Relaxed structures: Zn7S2Te5

The amount of Se in Zn7S2Te5 was varied, by putting it in place of one S atom (site 1 of 2) in cells of 56 and 28 atoms. In each cell the atoms and the lattice relaxed.

Zn7S2Te5 (R3m), relaxed in HISS:
{"group": "R3m", "cell": {"a": 4.184, "c": 71.653}, "sites": [["S", "3a", 0, 0, 0.1054], ["S", "3a", 0, 0, 0.6806], ["Te", "3a", 0, 0, 0.2511], ["Te", "3a", 0, 0, 0.3927], ["Te", "3a", 0, 0, 0.5343], ["Te", "3a", 0, 0, 0.8176], ["Te", "3a", 0, 0, 0.9678], ["Zn", "3a", 0, 0, 0.0729], ["Zn", "3a", 0, 0, 0.2143], ["Zn", "3a", 0, 0, 0.3559], ["Zn", "3a", 0, 0, 0.4976], ["Zn", "3a", 0, 0, 0.648], ["Zn", "3a", 0, 0, 0.7807], ["Zn", "3a", 0, 0, 0.9311]]}

Se substituting for S (site 1 of 2) in Zn7S2Te5 (R3m), 12.5% Se, relaxed in HSE06:
{"group": "R3m", "cell": {"a": 8.431, "c": 72.207}, "sites": [["S", "3a", 0, 0, 0.6802], ["S", "9b", 0.0006, 0.5003, 0.1054], ["S", "9b", 0.1668, 0.3336, 0.0138], ["Se", "3a", 0, 0, 0.1055], ["Te", "3a", 0, 0, 0.251], ["Te", "3a", 0, 0, 0.3926], ["Te", "3a", 0, 0, 0.5348], ["Te", "3a", 0, 0, 0.8177], ["Te", "3a", 0, 0, 0.9679], ["Te", "9b", 0.0002, 0.5001, 0.5343], ["Te", "9b", 0.0004, 0.5002, 0.9677], ["Te", "9b", 0.0022, 0.5011, 0.3924], ["Te", "9b", 0.1669, 0.3338, 0.5845], ["Te", "9b", 0.1677, 0.3354, 0.1512], ["Zn", "3a", 0, 0, 0.0716], ["Zn", "3a", 0, 0, 0.2143], ["Zn", "3a", 0, 0, 0.3558], ["Zn", "3a", 0, 0, 0.4983], ["Zn", "3a", 0, 0, 0.6478], ["Zn", "3a", 0, 0, 0.781], ["Zn", "3a", 0, 0, 0.9313], ["Zn", "9b", 0.0003, 0.5002, 0.9311], ["Zn", "9b", 0.0006, 0.5003, 0.0728], ["Zn", "9b", 0.0012, 0.5006, 0.3557], ["Zn", "9b", 0.1668, 0.3336, 0.9813], ["Zn", "9b", 0.1669, 0.3337, 0.831], ["Zn", "9b", 0.1672, 0.3344, 0.5478], ["Zn", "9b", 0.1715, 0.343, 0.1144]]}

Se substituting for S (site 1 of 2) in Zn7S2Te5 (R3m), 12.5% Se, relaxed in PBEsol:
{"group": "R3m", "cell": {"a": 8.33, "c": 71.242}, "sites": [["S", "3a", 0, 0, 0.6803], ["S", "9b", 0.0005, 0.5002, 0.1054], ["S", "9b", 0.1668, 0.3336, 0.0139], ["Se", "3a", 0, 0, 0.1056], ["Te", "3a", 0, 0, 0.251], ["Te", "3a", 0, 0, 0.3926], ["Te", "3a", 0, 0, 0.5349], ["Te", "3a", 0, 0, 0.8176], ["Te", "3a", 0, 0, 0.968], ["Te", "9b", 0.0002, 0.5001, 0.5343], ["Te", "9b", 0.0005, 0.5003, 0.9677], ["Te", "9b", 0.0023, 0.5011, 0.3924], ["Te", "9b", 0.167, 0.3339, 0.5845], ["Te", "9b", 0.1678, 0.3356, 0.1512], ["Zn", "3a", 0, 0, 0.0716], ["Zn", "3a", 0, 0, 0.2143], ["Zn", "3a", 0, 0, 0.3557], ["Zn", "3a", 0, 0, 0.4984], ["Zn", "3a", 0, 0, 0.6478], ["Zn", "3a", 0, 0, 0.7808], ["Zn", "3a", 0, 0, 0.9314], ["Zn", "9b", 0.0004, 0.5002, 0.9311], ["Zn", "9b", 0.0006, 0.5003, 0.0729], ["Zn", "9b", 0.0013, 0.5006, 0.3556], ["Zn", "9b", 0.1668, 0.3337, 0.9814], ["Zn", "9b", 0.1669, 0.3337, 0.8309], ["Zn", "9b", 0.1673, 0.3346, 0.5479], ["Zn", "9b", 0.1718, 0.3436, 0.1142]]}

Se substituting for S (site 1 of 2) in Zn7S2Te5 (R3m), 12.5% Se, relaxed in r2SCAN:
{"group": "R3m", "cell": {"a": 8.392, "c": 71.752}, "sites": [["S", "3a", 0, 0, 0.3198], ["S", "9b", 0.0003, 0.5001, 0.3195], ["S", "9b", 0.167, 0.3339, 0.228], ["Se", "3a", 0, 0, 0.8945], ["Te", "3a", 0, 0, 0.0321], ["Te", "3a", 0, 0, 0.1824], ["Te", "3a", 0, 0, 0.4652], ["Te", "3a", 0, 0, 0.6074], ["Te", "3a", 0, 0, 0.749], ["Te", "9b", 0.0005, 0.5002, 0.7488], ["Te", "9b", 0.0021, 0.501, 0.1821], ["Te", "9b", 0.1668, 0.3335, 0.799], ["Te", "9b", 0.1669, 0.3338, 0.3656], ["Te", "9b", 0.1677, 0.3355, 0.9409], ["Zn", "3a", 0, 0, 0.0687], ["Zn", "3a", 0, 0, 0.2191], ["Zn", "3a", 0, 0, 0.3522], ["Zn", "3a", 0, 0, 0.5017], ["Zn", "3a", 0, 0, 0.6442], ["Zn", "3a", 0, 0, 0.7857], ["Zn", "3a", 0, 0, 0.9284], ["Zn", "9b", 0.0003, 0.5001, 0.352], ["Zn", "9b", 0.0004, 0.5002, 0.5024], ["Zn", "9b", 0.0011, 0.5005, 0.7855], ["Zn", "9b", 0.0099, 0.5049, 0.219], ["Zn", "9b", 0.1668, 0.3337, 0.4022], ["Zn", "9b", 0.1669, 0.3339, 0.2605], ["Zn", "9b", 0.1673, 0.3346, 0.9777]]}

Se substituting for S (site 1 of 2) in Zn7S2Te5 (R3m), 25% Se, relaxed in HSE06:
28
Lattice="2.111 3.6564 0 -4.2221 0 0 2.111 -1.2188 48.215" pbc="T T T"
S -2.111 1.219 0.923
Zn 0 2.438 1.543
Te 0 2.438 4.197
Zn 0 0 5.155
Se 0 0 7.62
Zn -2.111 1.219 8.352
Te -2.111 1.219 11.01
Zn 0 2.438 11.97
Te 0 2.438 14.616
Zn 0 0 15.577
Te 0 0 18.224
Zn -2.111 1.219 19.185
Te -2.111 1.219 21.83
Zn 0 2.438 22.802
S 0 2.438 25.147
Zn 0 0 25.767
Te 0 0 28.42
Zn 2.111 1.219 29.387
S 2.111 1.219 31.732
Zn 0 2.438 32.35
Te 0 2.438 35.006
Zn 0 0 35.962
Te 0 0 38.607
Zn 2.111 1.219 39.568
Te 2.111 1.219 42.215
Zn 0 2.438 43.176
Te 0 2.438 45.821
Zn 0 0 46.793

Se substituting for S (site 1 of 2) in Zn7S2Te5 (R3m), 25% Se, relaxed in PBEsol:
28
Lattice="2.0858 3.6127 0 -4.1716 0 0 2.0858 -1.2042 47.5717" pbc="T T T"
S -2.086 1.204 0.917
Zn 0 2.408 1.513
Te 0 2.408 4.138
Zn 0 0 5.083
Se 0 0 7.52
Zn -2.086 1.204 8.236
Te -2.086 1.204 10.863
Zn 0 2.408 11.811
Te 0 2.408 14.422
Zn 0 0 15.372
Te 0 0 17.983
Zn -2.086 1.204 18.933
Te -2.086 1.204 21.542
Zn 0 2.408 22.503
S 0 2.408 24.82
Zn 0 0 25.417
Te 0 0 28.041
Zn 2.086 1.204 28.997
S 2.086 1.204 31.314
Zn 0 2.408 31.908
Te 0 2.408 34.535
Zn 0 0 35.48
Te 0 0 38.09
Zn 2.086 1.204 39.04
Te 2.086 1.204 41.651
Zn 0 2.408 42.601
Te 0 2.408 45.211
Zn 0 0 46.171

Se substituting for S (site 1 of 2) in Zn7S2Te5 (R3m), 25% Se, relaxed in r2SCAN:
28
Lattice="2.1013 3.6396 0 -4.2027 0 0 2.1013 -1.2132 47.9123" pbc="T T T"
S -2.101 1.213 0.919
Zn 0 2.426 1.53
Te 0 2.426 4.172
Zn 0 0 5.12
Se 0 0 7.571
Zn -2.101 1.213 8.297
Te -2.101 1.213 10.941
Zn 0 2.426 11.894
Te 0 2.426 14.525
Zn 0 0 15.48
Te 0 0 18.111
Zn -2.101 1.213 19.066
Te -2.101 1.213 21.696
Zn 0 2.426 22.66
S 0 2.426 24.991
Zn 0 0 25.603
Te 0 0 28.243
Zn 2.101 1.213 29.202
S 2.101 1.213 31.533
Zn 0 2.426 32.143
Te 0 2.426 34.785
Zn 0 0 35.734
Te 0 0 38.365
Zn 2.101 1.213 39.32
Te 2.101 1.213 41.951
Zn 0 2.426 42.906
Te 0 2.426 45.536
Zn 0 0 46.5

Se substituting for S (site 1 of 2) in Zn7S2Te5 (R3m), 25% Se, relaxed in HISS:
28
Lattice="2.0985 3.6347 0 -4.197 0 0 2.0985 -1.2116 47.9107" pbc="T T T"
S -2.099 1.212 0.917
Zn 0 2.423 1.534
Te 0 2.423 4.173
Zn 0 0 5.121
Se 0 0 7.572
Zn -2.099 1.212 8.299
Te -2.099 1.212 10.943
Zn 0 2.423 11.893
Te 0 2.423 14.525
Zn 0 0 15.477
Te 0 0 18.11
Zn -2.099 1.212 19.061
Te -2.099 1.212 21.692
Zn 0 2.423 22.655
S 0 2.423 24.987
Zn 0 0 25.604
Te 0 0 28.241
Zn 2.099 1.212 29.199
S 2.099 1.212 31.531
Zn 0 2.423 32.148
Te 0 2.423 34.788
Zn 0 0 35.735
Te 0 0 38.366
Zn 2.099 1.212 39.318
Te 2.099 1.212 41.951
Zn 0 2.423 42.902
Te 0 2.423 45.533
Zn 0 0 46.496
